Relaxed structures: TiNiSi

Films of TiNiSi with (100) faces were cut to different thicknesses. Each has the bulk's composition, and bare surfaces. The in-plane lattice was held at the bulk's, and all atoms relaxed.

The (100) surface of TiNiSi (Pnma), 6.2 Å film, relaxed in PBE (VASP):
12
Lattice="3.6637 0 0 0 7.0298 0 0 0 18.9653" pbc="T T F"
Si 0.916 4.138 6.602
Ni 2.748 3.097 7.342
Ti 2.748 5.675 7.677
Ti 0.916 1.473 8.077
Ni 0.916 3.984 8.966
Si 0.916 6.237 9.385
Si 2.748 2.722 9.581
Ni 2.748 0.469 9.999
Ti 2.748 4.988 10.889
Ti 0.916 2.16 11.288
Ni 0.916 6.611 11.624
Si 2.748 0.623 12.364

The (100) surface of TiNiSi (Pnma), 9.2 Å film, relaxed in PBE (VASP):
18
Lattice="3.6637 0 0 0 7.0298 0 0 0 22.0446" pbc="T T F"
Si 0.916 4.183 6.583
Ni 2.748 3.081 7.244
Ti 2.748 5.685 7.751
Ti 0.916 1.365 8.055
Ni 0.916 3.954 8.917
Si 2.748 2.628 9.444
Si 0.916 6.218 9.511
Ni 2.748 0.419 10.153
Ti 2.748 4.822 10.852
Ti 0.916 2.208 11.193
Ni 0.916 6.611 11.892
Si 2.748 0.812 12.534
Si 0.916 4.402 12.601
Ni 2.748 3.076 13.127
Ti 2.748 5.665 13.99
Ti 0.916 1.345 14.294
Ni 0.916 3.949 14.801
Si 2.748 2.847 15.462

The (100) surface of TiNiSi (Pnma), 12.3 Å film, relaxed in PBE (VASP):
24
Lattice="3.6637 0 0 0 7.0298 0 0 0 25.1239" pbc="T T F"
Si 0.916 4.194 6.578
Ni 2.748 3.091 7.248
Ti 2.748 5.689 7.747
Ti 0.916 1.385 8.057
Ni 0.916 3.962 8.91
Si 2.748 2.647 9.452
Si 0.916 6.219 9.508
Ni 2.748 0.433 10.126
Ti 2.748 4.827 10.887
Ti 0.916 2.247 11.2
Ni 0.916 6.618 11.864
Si 2.748 0.866 12.462
Si 0.916 4.381 12.661
Ni 2.748 3.104 13.26
Ti 2.748 5.762 13.924
Ti 0.916 1.312 14.237
Ni 0.916 3.948 14.998
Si 2.748 2.704 15.616
Si 0.916 6.162 15.672
Ni 2.748 0.447 16.214
Ti 2.748 4.9 17.067
Ti 0.916 2.174 17.377
Ni 0.916 6.606 17.876
Si 2.748 0.679 18.546
